BaTiTe3 (P3m1)

This crystal was derived from BaTiS3 (P3m1; itself made from La2O3 by substitution) by replacing S by Te.

r2SCAN: meta-GGA DFT (VASP), gave the structure
G0W0@PBE: many-body GW (VASP), at the r2SCAN geometry
PBEsol: plane-wave DFT (VASP), relaxed for itself

Computing times, on virtual CPUs of a shared Intel Xeon server
Method | k-points | One run
r2SCAN (VASP) | 6×6×3 | not given
r2SCAN (GPAW) | 6×6×3 | 2 min on 2 CPUs
PBEsol (VASP) | 6×6×3 | not given
LAK (VASP) | 6×6×3 | not given
HSE06 (PySCF) | 4×4×2 | not given
G0W0@PBE (VASP) | 3×3×2 | not given
One run is the wall time to compute the 5-atom cell from scratch, at fixed geometry with those k-points, plus any analysis of its bands, orbitals and charges, which differs between methods.

A machine-learned potential finds that this structure, once disturbed, distorts and gains at least 83 meV per atom. The G0W0@PBE gap is rough, as its k-mesh is coarse. Spin-orbit coupling is left out of the properties listed below, though the crystal holds Te.

{"space_group": "P3m1 (No. 156)", "abc_angstrom": [4.928, 4.928, 8.096], "angles": [90, 90, 120], "sites": [["Te", "1b", 0.3333, 0.6667, 0.2772], ["Te", "1a", 0, 0, 0.5823], ["Te", "1c", 0.6667, 0.3333, 0.0731], ["Ti", "1a", 0, 0, 0.2503], ["Ba", "1b", 0.3333, 0.6667, 0.8171]]}

Property | Method and value
Band gap (eV) | r2SCAN gives 0.40, G0W0@PBE gives 0.67, PBEsol gives 0.23
Formation energy (eV/atom) | r2SCAN gives −1.008, PBEsol gives −0.853
Volume per atom (Å³) | r2SCAN gives 34.05, PBEsol gives 32.37
Bulk modulus (GPa) | PBEsol gives 42
Harmonic-mean electron mass (m_e) | r2SCAN gives 0.785
Harmonic-mean hole mass (m_e) | r2SCAN gives 0.81

In r2SCAN the gap is indirect; the valence edge is mainly Te p and Ti d; the conduction edge is mainly Ti d.

At 0 K, PBEsol finds no imaginary vibration at the zone centre, though the machine-learned potential SevenNet-l3i5 finds it unstable against strain.